Relaxed structures: SrB2S4

In SrB2S4, one S atom in 16 (site 2 of 2) was replaced by O or Te. All runs used one cell of 28 atoms, in which the atoms and the lattice relaxed.

SrB2S4 (P2/m), relaxed in HSE06 (VASP):
{"group": "P2/m", "cell": {"a": 5.186, "b": 10.315, "c": 5.752, "beta": 116.76}, "sites": [["B", "2m", 0.254, 0, 0.5074], ["B", "2n", 0.2534, 0.5, 0.5074], ["S", "2k", 0, 0.3619, 0.5], ["S", "2l", 0.5, 0.1381, 0.5], ["S", "2m", 0.1328, 0, 0.7768], ["S", "2n", 0.3562, 0.5, 0.2231], ["Sr", "2i", 0, 0.25, 0]]}

SrB2S4 (started in P2/m), relaxed in PBEsol (VASP):
{"group": "Cccm", "cell": {"a": 5.167, "b": 10.124, "c": 10.149}, "sites": [["B", "8l", 0.0003, 0.2466, 0], ["S", "8k", 0.25, 0.25, 0.1414], ["S", "8l", 0.2457, 0.3915, 0.5], ["Sr", "4b", 0, 0.5, 0.25]]}

SrB2S4 (started in P2/m), relaxed in r2SCAN (VASP):
{"group": "Cccm", "cell": {"a": 5.2, "b": 10.267, "c": 10.293}, "sites": [["B", "8l", 0.0003, 0.2534, 0.5], ["S", "8k", 0.25, 0.25, 0.3607], ["S", "8l", 0.2458, 0.1105, 0], ["Sr", "4a", 0, 0, 0.25]]}

O substituting for S (site 2 of 2) in SrB2S4 (P2/m), 1 in 16, relaxed in HSE06 (VASP):
28
Lattice="-2.5223 5.1187 0 7.6626 5.1676 0 -5.0925 -0.0244 -10.2663" pbc="T T T"
S -1.193 7.718 -8.852
S -3.942 2.661 -8.849
Sr 2.675 5.119 -7.764
Sr -2.501 5.16 -7.695
S -1.245 2.58 -6.565
S 1.34 7.688 -6.569
S 1.336 4.016 -5.161
B -2.51 2.524 -5.125
B 0.038 2.613 -5.136
S -3.757 3.992 -5.106
S -1.235 6.266 -5.125
S 3.858 6.29 -5.141
B 0.06 7.668 -5.141
B 2.608 7.757 -5.13
S -1.23 2.545 -3.698
S 1.325 7.723 -3.702
Sr 2.592 5.184 -2.572
Sr -2.417 5.095 -2.503
S 1.151 2.685 -1.417
S 3.9 7.743 -1.415
B -0.206 2.617 0
B 2.46 2.641 0
O -1.364 3.492 0
S 3.78 4.062 0
S 6.422 6.122 0
S 1.27 6.36 0
B 5.237 7.65 0
B 2.589 7.792 0

O substituting for S (site 2 of 2) in SrB2S4 (P2/m), 1 in 16, relaxed in PBEsol (VASP):
28
Lattice="-2.51 5.0474 0 7.6395 5.1026 0 -5.0748 -0.0276 -10.0692" pbc="T T T"
S -3.941 2.644 -8.644
S -1.2 7.617 -8.644
Sr 2.716 5.036 -7.647
Sr -2.492 5.087 -7.539
S -1.236 2.541 -6.474
S 1.354 7.561 -6.481
S 1.337 3.984 -5.079
B -2.491 2.48 -5.021
B 0.05 2.566 -5.039
S -3.737 3.957 -4.99
S -1.21 6.138 -5.023
S 3.865 6.166 -5.046
B 0.074 7.555 -5.048
B 2.615 7.641 -5.03
S -1.211 2.486 -3.588
S 1.329 7.616 -3.595
Sr 2.583 5.115 -2.531
Sr -2.359 5.008 -2.423
S 1.133 2.671 -1.425
S 3.875 7.644 -1.425
B -0.218 2.601 0
B 2.441 2.629 0
O -1.381 3.489 0
S 3.766 4.052 0
S 6.384 6.032 0
S 1.25 6.259 0
B 5.2 7.559 0
B 2.571 7.693 0

O substituting for S (site 2 of 2) in SrB2S4 (P2/m), 1 in 16, relaxed in r2SCAN (VASP):
28
Lattice="-2.5251 5.1141 0 7.6847 5.1696 0 -5.1049 -0.0278 -10.228" pbc="T T T"
S -3.958 2.676 -8.802
S -1.199 7.714 -8.804
Sr 2.718 5.107 -7.755
Sr -2.501 5.155 -7.66
S -1.247 2.574 -6.554
S 1.353 7.669 -6.559
S 1.338 4.019 -5.15
B -2.513 2.517 -5.104
B 0.044 2.602 -5.117
S -3.767 3.991 -5.078
S -1.223 6.243 -5.103
S 3.881 6.271 -5.125
B 0.067 7.659 -5.124
B 2.623 7.744 -5.111
S -1.227 2.527 -3.669
S 1.333 7.716 -3.674
Sr 2.604 5.183 -2.568
Sr -2.386 5.079 -2.473
S 1.147 2.703 -1.426
S 3.906 7.742 -1.424
B -0.213 2.63 0
B 2.46 2.66 0
O -1.379 3.509 0
S 3.794 4.081 0
S 6.436 6.125 0
S 1.259 6.353 0
B 5.243 7.656 0
B 2.593 7.789 0

Te substituting for S (site 2 of 2) in SrB2S4 (P2/m), 1 in 16, relaxed in HSE06 (VASP):
28
Lattice="-2.6418 5.2223 0 7.8279 5.1729 0 -5.2349 0.0247 -10.3783" pbc="T T T"
S -3.83 2.545 -8.943
S -1.328 7.783 -8.944
Sr -2.666 5.199 -7.804
Sr 2.458 5.247 -7.685
S -1.347 2.609 -6.618
S 1.219 7.839 -6.601
B -2.666 2.587 -5.208
B -0.059 2.649 -5.187
S -3.947 4.046 -5.232
S -1.421 6.411 -5.198
S 3.814 6.386 -5.18
B -0.073 7.785 -5.17
B 2.534 7.847 -5.191
S 1.287 4.021 -5.147
S -1.375 2.641 -3.777
S 1.246 7.807 -3.76
Sr -2.777 5.271 -2.694
Sr 2.569 5.174 -2.575
S 1.405 2.52 -1.435
S 3.907 7.758 -1.435
B 2.69 2.497 0
B 0.147 2.568 0
S 3.933 3.973 0
Te -1.225 4.333 0
S 1.382 6.342 0
S 6.573 6.402 0
B 5.178 7.723 0
B 2.628 7.816 0

Te substituting for S (site 2 of 2) in SrB2S4 (P2/m), 1 in 16, relaxed in PBEsol (VASP):
28
Lattice="-2.6326 5.1436 0 7.7965 5.0929 0 -5.2145 0.0254 -10.2094" pbc="T T T"
S -3.811 2.501 -8.762
S -1.319 7.669 -8.764
Sr -2.653 5.122 -7.674
Sr 2.438 5.166 -7.562
S -1.342 2.568 -6.544
S 1.204 7.726 -6.527
S -3.943 4.016 -5.154
B -2.66 2.551 -5.127
B -0.063 2.607 -5.1
S 1.272 3.991 -5.055
S -1.415 6.283 -5.111
S 3.799 6.257 -5.099
B -0.078 7.669 -5.083
B 2.518 7.725 -5.11
S -1.378 2.607 -3.683
S 1.24 7.686 -3.665
Sr -2.777 5.191 -2.648
Sr 2.562 5.097 -2.535
S 1.403 2.476 -1.447
S 3.895 7.644 -1.445
B 0.151 2.515 0
B 2.682 2.462 0
S 3.923 3.947 0
Te -1.2 4.3 0
S 1.376 6.217 0
S 6.543 6.267 0
B 5.16 7.604 0
B 2.621 7.701 0

Te substituting for S (site 2 of 2) in SrB2S4 (P2/m), 1 in 16, relaxed in r2SCAN (VASP):
28
Lattice="-2.6481 5.2225 0 7.849 5.1743 0 -5.2486 0.0241 -10.3482" pbc="T T T"
S -3.841 2.544 -8.903
S -1.332 7.786 -8.903
Sr -2.672 5.201 -7.78
Sr 2.46 5.246 -7.663
S -1.347 2.609 -6.613
S 1.223 7.841 -6.595
B -2.671 2.589 -5.195
B -0.057 2.645 -5.171
S -3.963 4.055 -5.22
S -1.415 6.399 -5.181
S 3.833 6.375 -5.167
B -0.07 7.788 -5.153
B 2.543 7.844 -5.177
S 1.285 4.031 -5.128
S -1.378 2.642 -3.753
S 1.254 7.807 -3.735
Sr -2.789 5.27 -2.685
Sr 2.577 5.177 -2.568
S 1.408 2.52 -1.445
S 3.917 7.762 -1.445
B 2.696 2.505 0
B 0.147 2.56 0
S 3.947 3.989 0
Te -1.219 4.338 0
S 1.384 6.34 0
S 6.582 6.389 0
B 5.19 7.725 0
B 2.635 7.819 0
